Relaxed structures: RuCo2Cu

Films of RuCo2Cu with (100) faces were cut to different thicknesses. Each has the bulk's composition, and bare surfaces. The in-plane lattice was held at the bulk's, and all atoms relaxed.

RuCo2Cu (I-4m2), spin-polarized, relaxed in PBEsol (doubtful):
{"group": "I-4m2", "cell": {"a": 3.509, "c": 7.284}, "sites": [["Co", "2b", 0, 0, 0.5], ["Co", "2c", 0, 0.5, 0.25], ["Cu", "2a", 0, 0, 0], ["Ru", "2d", 0, 0.5, 0.75]]}

The (100) surface of RuCo2Cu (I-4m2), 3.5 Å film, spin-polarized, relaxed in r2SCAN:
8
Lattice="3.6562 0 0 0 7.2303 0 0 0 14.7546" pbc="T T F"
Cu 1.828 3.571 6.334
Ru 0 5.53 6.461
Co 0 1.711 6.606
Co 1.828 0.033 6.699
Co 0 3.648 8.055
Co 1.828 5.326 8.149
Ru 1.828 1.915 8.293
Cu 0 7.187 8.42

The (100) surface of RuCo2Cu (I-4m2), 3.5 Å film, spin-polarized, relaxed in PBEsol:
8
Lattice="3.5091 0 0 0 7.2838 0 0 0 14.7546" pbc="T T F"
Cu 1.755 3.713 6.14
Co 0 1.541 6.57
Ru 0 5.698 6.654
Co 1.755 7.258 6.974
Co 0 3.616 7.78
Ru 1.755 2.056 8.101
Co 1.755 5.183 8.185
Cu 0 0.071 8.615

The (100) surface of RuCo2Cu (I-4m2), 5.3 Å film, spin-polarized, relaxed in r2SCAN:
12
Lattice="3.6562 0 0 0 7.2303 0 0 0 16.5092" pbc="T T F"
Cu 1.828 3.591 6.447
Co 1.828 0.002 6.485
Co 0 1.791 6.49
Ru 0 5.444 6.459
Ru 1.828 1.809 8.255
Co 0 3.64 8.255
Co 1.828 5.437 8.255
Cu 0 7.224 8.255
Co 1.828 0.002 10.024
Co 0 1.791 10.019
Cu 1.828 3.591 10.062
Ru 0 5.444 10.05

The (100) surface of RuCo2Cu (I-4m2), 5.3 Å film, spin-polarized, relaxed in PBEsol:
12
Lattice="3.5091 0 0 0 7.2838 0 0 0 16.5092" pbc="T T F"
Ru 0 5.523 6.434
Co 0 1.73 6.502
Cu 1.755 3.632 6.466
Co 1.755 0.003 6.567
Ru 1.755 1.854 8.255
Co 0 3.705 8.255
Co 1.755 5.466 8.255
Cu 0 7.259 8.255
Co 1.755 0.003 9.942
Co 0 1.73 10.007
Cu 1.755 3.632 10.044
Ru 0 5.523 10.075

The (100) surface of RuCo2Cu (I-4m2), 7.0 Å film, spin-polarized, relaxed in r2SCAN:
16
Lattice="3.6562 0 0 0 7.2303 0 0 0 18.2639" pbc="T T F"
Cu 1.828 3.59 6.391
Ru 0 5.453 6.44
Co 1.828 0.002 6.461
Co 0 1.786 6.453
Ru 1.828 1.799 8.207
Co 0 3.62 8.174
Co 1.828 5.44 8.176
Cu 0 0.001 8.264
Cu 1.828 3.616 10
Co 1.828 0.004 10.09
Co 0 1.825 10.088
Ru 0 5.415 10.056
Ru 1.828 1.838 11.823
Co 0 3.618 11.803
Co 1.828 5.401 11.811
Cu 0 7.205 11.873

The (100) surface of RuCo2Cu (I-4m2), 7.0 Å film, spin-polarized, relaxed in PBEsol:
16
Lattice="3.5091 0 0 0 7.2838 0 0 0 18.2639" pbc="T T F"
Cu 1.755 3.638 6.412
Ru 0 5.547 6.447
Co 0 1.723 6.5
Co 1.755 7.268 6.574
Ru 1.755 1.833 8.183
Co 0 3.674 8.168
Co 1.755 5.459 8.183
Cu 0 7.277 8.308
Cu 1.755 3.636 9.956
Co 1.755 0.032 10.096
Co 0 1.817 10.081
Ru 0 5.474 10.081
Co 0 3.626 11.69
Ru 1.755 1.905 11.817
Co 1.755 5.365 11.763
Cu 0 7.279 11.852
